Computed properties of BaSrSn (Imm2)

This crystal was built from BaSrBi (Imm2; itself made from Sr2Bi by substitution) by replacing Bi by Sn.

How was it computed?
Structure relaxed by PBE in the program VASP. Relaxed separately: the machine-learned potential MACE-MPA-0.

Computing times, on virtual CPUs of a shared server
Method | k-points | One run
PBE (VASP) | 8×8×8 | 2.7 min on 8 CPUs
MACE-MPA-0 | n/a | under 1 s on 1 CPU
One run is the wall time to compute the 6-atom cell from scratch, at fixed geometry with those k-points, plus any analysis of its bands, orbitals and charges, which differs between methods.

The density of states is a broadened average over interpolated bands, and can be 20% or more from the value at the Fermi level itself.

Where are the atoms?
The crystal is orthorhombic (Imm2). Its primitive cell in fractional coordinates:
a, b, c = 5.315, 5.169, 10.048 Å; α, β, γ = 104.91°, 74.66°, 90°
Sr 0.9992 0.5008 0.0015
Sr 0.3169 0.6831 0.3662
Ba 0.4993 0.0007 0.0015
Ba 0.6833 0.3167 0.6335
Sn 0.1299 0.8701 0.7402
Sn 0.8714 0.1286 0.2571

What is known of its stability?
At 0 K, MACE-MPA-0 finds no imaginary vibration in a supercell of 24 atoms.

What does the calculation predict?
Property | Method and value
Formation energy (eV/atom) | PBE gives −0.459, MACE-MPA-0 gives −0.487
Volume per atom (Å³) | PBE gives 42.77, MACE-MPA-0 gives 43.14
Bulk modulus (GPa) | MACE-MPA-0 gives 22
Density of states at E_F (states/eV per atom) | PBE gives 1.06

It has no band gap in PBE, and the states at the Fermi level are mainly Sn p and Ba d.